Relaxed structures: Ta3VO10

Hydrostatic pressure was applied to Ta3VO10. The atoms and the lattice relaxed at each pressure.

Ta3VO10 (Pm), at 5 GPa, relaxed in r2SCAN (VASP):
{"group": "Pm", "cell": {"a": 3.854, "b": 3.761, "c": 12.648, "beta": 90.38}, "sites": [["O", "1a", 0.0044, 0, 0.3115], ["O", "1a", 0.0058, 0, 0.6956], ["O", "1a", 0.4962, 0, 0.849], ["O", "1a", 0.5064, 0, 0.1378], ["O", "1a", 0.9992, 0, 0.9881], ["O", "1b", 0.0036, 0.5, 0.1807], ["O", "1b", 0.0077, 0.5, 0.5047], ["O", "1b", 0.5017, 0.5, 0.3501], ["O", "1b", 0.5206, 0.5, 0.6527], ["O", "1b", 0.9912, 0.5, 0.8244], ["Ta", "1a", 0.0133, 0, 0.1392], ["Ta", "1b", 0.042, 0.5, 0.6562], ["Ta", "1b", 0.9955, 0.5, 0.3568], ["V", "1a", 0.9124, 0, 0.8531]]}

Ta3VO10 (Pm), at 10 GPa, relaxed in r2SCAN (VASP):
{"group": "Pm", "cell": {"a": 3.83, "b": 3.732, "c": 12.559, "beta": 90.39}, "sites": [["O", "1a", 0.0047, 0, 0.3115], ["O", "1a", 0.0057, 0, 0.6959], ["O", "1a", 0.4912, 0, 0.8487], ["O", "1a", 0.5065, 0, 0.1373], ["O", "1a", 0.9993, 0, 0.9879], ["O", "1b", 0.0039, 0.5, 0.181], ["O", "1b", 0.0089, 0.5, 0.5051], ["O", "1b", 0.5024, 0.5, 0.3495], ["O", "1b", 0.5238, 0.5, 0.6525], ["O", "1b", 0.9903, 0.5, 0.8253], ["Ta", "1a", 0.0116, 0, 0.139], ["Ta", "1b", 0.0438, 0.5, 0.6565], ["Ta", "1b", 0.998, 0.5, 0.3569], ["V", "1a", 0.9099, 0, 0.8529]]}

Ta3VO10 (Pm), at 15 GPa, relaxed in r2SCAN (VASP):
{"group": "Pm", "cell": {"a": 3.808, "b": 3.707, "c": 12.475, "beta": 90.42}, "sites": [["O", "1a", 0.0049, 0, 0.6962], ["O", "1a", 0.0055, 0, 0.3116], ["O", "1a", 0.4853, 0, 0.8485], ["O", "1a", 0.5076, 0, 0.1365], ["O", "1a", 0.999, 0, 0.9877], ["O", "1b", 0.0043, 0.5, 0.1812], ["O", "1b", 0.0101, 0.5, 0.5055], ["O", "1b", 0.5026, 0.5, 0.3487], ["O", "1b", 0.5275, 0.5, 0.652], ["O", "1b", 0.9885, 0.5, 0.8263], ["Ta", "1a", 0.0125, 0, 0.1389], ["Ta", "1b", 0.0472, 0.5, 0.657], ["Ta", "1b", 0.9986, 0.5, 0.3571], ["V", "1a", 0.9064, 0, 0.8529]]}

Ta3VO10 (Pm), at 15 GPa, relaxed in PBEsol (Quantum ESPRESSO):
{"group": "Pm", "cell": {"a": 3.801, "b": 3.703, "c": 12.43, "beta": 90.45}, "sites": [["O", "1a", 0.0053, 0, 0.6965], ["O", "1a", 0.0061, 0, 0.3116], ["O", "1a", 0.4837, 0, 0.8485], ["O", "1a", 0.5063, 0, 0.1351], ["O", "1a", 0.9984, 0, 0.9876], ["O", "1b", 0.0046, 0.5, 0.1816], ["O", "1b", 0.0115, 0.5, 0.5059], ["O", "1b", 0.5049, 0.5, 0.3473], ["O", "1b", 0.5288, 0.5, 0.651], ["O", "1b", 0.9872, 0.5, 0.8268], ["Ta", "1a", 0.0093, 0, 0.1397], ["Ta", "1b", 0.0029, 0.5, 0.3573], ["Ta", "1b", 0.0464, 0.5, 0.6583], ["V", "1a", 0.9046, 0, 0.8529]]}

Ta3VO10 (Pm), at 20 GPa, relaxed in r2SCAN (VASP):
{"group": "Pm", "cell": {"a": 3.789, "b": 3.683, "c": 12.39, "beta": 90.51}, "sites": [["O", "1a", 0.0035, 0, 0.6964], ["O", "1a", 0.0058, 0, 0.3117], ["O", "1a", 0.4797, 0, 0.8482], ["O", "1a", 0.5105, 0, 0.1355], ["O", "1a", 0.999, 0, 0.9875], ["O", "1b", 0.0045, 0.5, 0.1815], ["O", "1b", 0.0109, 0.5, 0.506], ["O", "1b", 0.5006, 0.5, 0.3477], ["O", "1b", 0.5315, 0.5, 0.6513], ["O", "1b", 0.987, 0.5, 0.8272], ["Ta", "1a", 0.0173, 0, 0.139], ["Ta", "1b", 0.0521, 0.5, 0.6577], ["Ta", "1b", 0.995, 0.5, 0.3574], ["V", "1a", 0.9027, 0, 0.8528]]}

Ta3VO10 (Pm), at 20 GPa, relaxed in PBEsol (Quantum ESPRESSO):
{"group": "Pm", "cell": {"a": 3.778, "b": 3.679, "c": 12.35, "beta": 90.56}, "sites": [["O", "1a", 0.003, 0, 0.6968], ["O", "1a", 0.0067, 0, 0.3119], ["O", "1a", 0.4773, 0, 0.8482], ["O", "1a", 0.5072, 0, 0.1326], ["O", "1a", 0.9977, 0, 0.9876], ["O", "1b", 0.0044, 0.5, 0.1821], ["O", "1b", 0.0135, 0.5, 0.5067], ["O", "1b", 0.5047, 0.5, 0.3457], ["O", "1b", 0.5337, 0.5, 0.6495], ["O", "1b", 0.9857, 0.5, 0.8279], ["Ta", "1a", 0.0109, 0, 0.1401], ["Ta", "1b", 0.0024, 0.5, 0.3581], ["Ta", "1b", 0.0522, 0.5, 0.6595], ["V", "1a", 0.9007, 0, 0.8532]]}
